Relaxed structures: Cs2AgBiF6

One point defect at a time was put into Cs2AgBiF6: Cs vacancy; Ag-on-Cs antisite; H interstitial. The perfect cell has 30 atoms. Its lattice was held, and the atoms relaxed.

Cs2AgBiF6 (Fm-3m), relaxed in r2SCAN (VASP):
{"group": "Fm-3m", "cell": {"a": 9.356}, "sites": [["Ag", "4b", 0, 0, 0.5], ["Bi", "4a", 0, 0, 0], ["Cs", "8c", 0.25, 0.25, 0.25], ["F", "24e", 0, 0, 0.2416]]}

A neutral Cs vacancy in Cs2AgBiF6 (Fm-3m), 30-atom cell, spin-polarized, relaxed in r2SCAN (VASP):
{"group": "I-4m2", "cell": {"a": 6.615, "c": 28.067}, "sites": [["Ag", "2b", 0, 0, 0.5], ["Ag", "4e", 0, 0, 0.1671], ["Bi", "2a", 0, 0, 0], ["Bi", "4e", 0, 0, 0.3304], ["Cs", "2c", 0, 0.5, 0.25], ["Cs", "4f", 0, 0.5, 0.0839], ["Cs", "4f", 0, 0.5, 0.5875], ["F", "4e", 0, 0, 0.081], ["F", "4e", 0, 0, 0.2492], ["F", "4e", 0, 0, 0.4109], ["F", "8g", 0.2419, 0.2419, 0], ["F", "16j", 0.2316, 0.2494, 0.3383]]}

A neutral Cs vacancy in Cs2AgBiF6 (Fm-3m), 30-atom cell, spin-polarized, relaxed in PBEsol (GPAW):
{"group": "I-4m2", "cell": {"a": 6.586, "c": 27.941}, "sites": [["Ag", "2b", 0, 0, 0.5], ["Ag", "4e", 0, 0, 0.1674], ["Bi", "2a", 0, 0, 0], ["Bi", "4e", 0, 0, 0.3308], ["Cs", "2c", 0, 0.5, 0.25], ["Cs", "4f", 0, 0.5, 0.0842], ["Cs", "4f", 0, 0.5, 0.5881], ["F", "4e", 0, 0, 0.081], ["F", "4e", 0, 0, 0.2499], ["F", "4e", 0, 0, 0.4116], ["F", "8g", 0.242, 0.242, 0], ["F", "16j", 0.232, 0.2495, 0.3384]]}

A neutral Ag-on-Cs antisite in Cs2AgBiF6 (Fm-3m), 30-atom cell, relaxed in r2SCAN (VASP):
30
Lattice="0 -4.6779 -4.6779 0 -4.6779 4.6779 -14.0336 0 -4.6779" pbc="T T T"
F -13.993 -4.711 -7.084
F -9.583 -4.734 -7
F -9.414 -7.005 -4.964
Bi -9.33 -4.753 -4.753
F -13.972 -2.247 -4.768
F -7.03 -4.737 -4.683
F -2.305 -4.755 -4.622
Ag -4.676 -4.574 -4.638
F -11.558 -4.833 -4.504
F -9.588 -2.517 -4.457
F -5.121 -7.015 -3.881
Ag -6.7 -6.023 -2.541
F -9.033 -5.082 -2.513
Cs -11.766 -2.346 -2.361
Cs -7.126 -2.342 -2.421
Cs -11.611 -7.055 -2.344
Cs -2.382 -6.91 -2.281
Cs -2.287 -2.335 -2.35
F -4.662 -4.355 -2.109
F -6.962 -5.26 -0.337
Ag -9.344 -4.759 -0.065
F -11.811 -4.626 -0.143
Bi -0.02 -9.344 -0.014
F -0.102 -7.071 0.018
F -4.388 -6.751 -0.039
Ag -0.025 -4.657 0.009
F -2.584 -4.397 0.094
Bi -4.793 -4.598 0.164
F -4.644 -5.103 2.344
F -0.122 -4.602 2.417

A neutral Ag-on-Cs antisite in Cs2AgBiF6 (Fm-3m), 30-atom cell, relaxed in PBEsol (GPAW):
30
Lattice="0 -4.6568 -4.6568 0 -4.6568 4.6568 -13.9703 0 -4.6568" pbc="T T T"
F -13.912 -4.702 -7.052
F -9.58 -4.712 -6.971
F -9.368 -7 -4.991
F -13.869 -2.238 -4.777
Bi -9.289 -4.759 -4.734
F -6.993 -4.689 -4.684
F -2.312 -4.771 -4.579
Ag -4.66 -4.556 -4.608
F -11.501 -4.848 -4.446
F -9.566 -2.531 -4.437
F -5.097 -7.001 -3.821
Ag -6.627 -5.932 -2.533
F -8.975 -5.088 -2.503
Cs -11.717 -2.341 -2.357
Cs -7.108 -2.337 -2.439
Cs -11.549 -7.032 -2.325
Cs -2.363 -6.868 -2.274
Cs -2.279 -2.32 -2.336
F -4.633 -4.268 -2.079
F -6.934 -5.23 -0.334
F -11.771 -4.578 -0.165
F -4.318 -6.719 -0.055
Ag -9.311 -4.756 -0.067
Bi -0.03 -9.301 -0.018
F -0.137 -7.036 0.024
Ag -0.02 -4.635 0.007
F -2.57 -4.325 0.118
Bi -4.765 -4.578 0.179
F -4.641 -5.118 2.345
F -0.148 -4.554 2.401

A neutral H interstitial in Cs2AgBiF6 (Fm-3m), 30-atom cell, relaxed in r2SCAN (VASP):
31
Lattice="0 -4.6779 -4.6779 0 -4.6779 4.6779 -14.0336 0 -4.6779" pbc="T T T"
F -9.529 -4.722 -6.921
Ag -3.468 -4.511 -4.928
F -13.29 -7.094 -4.714
Bi -9.54 -4.734 -4.664
F -11.679 -4.58 -4.681
F -9.401 -2.498 -4.674
F -9.515 -7.008 -4.64
F -7.03 -4.872 -4.626
H -6.221 -4.02 -4.608
F -5.534 -3.151 -4.591
Cs -2.489 -6.972 -2.75
Cs -7.193 -7.15 -2.48
F -0.197 -4.578 -2.464
Cs -11.906 -2.293 -2.545
F -9.528 -4.699 -2.409
Cs -11.907 -7.015 -2.2
F -4.843 -4.879 -2.094
Cs -7.206 -2.505 -2.077
Cs -2.525 -2.533 -2.042
Bi -0.273 -9.113 -0.081
F -1.909 -7.269 -0.059
F -0.242 -2.074 -0.108
Ag -0.287 -4.974 -0.038
F -12.081 -4.892 -0.046
Ag -9.624 -4.752 0.013
F -4.971 -3.024 0.048
Bi -4.793 -5.118 0.092
F -7.009 -4.908 0.069
F -2.649 -4.508 0.068
F -4.841 -4.763 2.314
F -0.111 -4.483 2.344

A neutral H interstitial in Cs2AgBiF6 (Fm-3m), 30-atom cell, relaxed in PBEsol (GPAW):
31
Lattice="0 -4.6568 -4.6568 0 -4.6568 4.6568 -13.9703 0 -4.6568" pbc="T T T"
F -9.441 -4.79 -6.878
Ag -3.354 -4.475 -5.029
F -13.194 -7.048 -4.723
F -11.634 -4.535 -4.686
F -9.36 -2.487 -4.731
Bi -9.502 -4.709 -4.629
F -9.424 -6.98 -4.519
F -7.01 -4.822 -4.548
H -6.166 -3.998 -4.525
F -5.443 -3.149 -4.497
Cs -2.48 -6.88 -2.784
Cs -11.872 -2.27 -2.574
F -0.245 -4.572 -2.494
Cs -7.141 -7.129 -2.43
F -9.505 -4.583 -2.384
Cs -11.879 -6.989 -2.194
Cs -2.561 -2.593 -2.062
F -4.81 -4.932 -2.038
Cs -7.185 -2.496 -2.02
F -0.289 -2.022 -0.194
Bi -0.276 -9.062 -0.131
F -1.9 -7.177 -0.093
Ag -0.352 -5.032 -0.054
F -12.026 -4.889 -0.067
Ag -9.591 -4.729 0.026
Bi -4.775 -5.106 0.138
F -6.978 -4.924 0.098
F -2.637 -4.452 0.106
F -4.976 -3.014 0.069
F -0.086 -4.414 2.288
F -4.834 -4.757 2.365
